Relaxed structures: GeS

One point defect at a time was put into GeS: Ge vacancy; S vacancy; H interstitial. The perfect cell has 32 atoms. Its lattice was held, and the atoms relaxed.

A neutral H interstitial in GeS (R3m), 32-atom cell, relaxed in PBEsol (GPAW):
{"group": "R3m", "cell": {"a": 15.035, "c": 9.404}, "sites": [["Ge", "3a", 0, 0, 0.1852], ["Ge", "9b", 0.0015, 0.5007, 0.2447], ["Ge", "9b", 0.0854, 0.1707, 0.909], ["Ge", "9b", 0.1671, 0.0836, 0.5849], ["Ge", "18c", 0.0028, 0.2522, 0.2537], ["H", "3a", 0, 0, 0.3506], ["S", "3a", 0, 0, 0.7657], ["S", "9b", 0.0001, 0.5001, 0.7684], ["S", "9b", 0.0861, 0.1721, 0.4426], ["S", "9b", 0.1656, 0.0828, 0.1005], ["S", "18c", 0.0818, 0.4147, 0.4351]]}
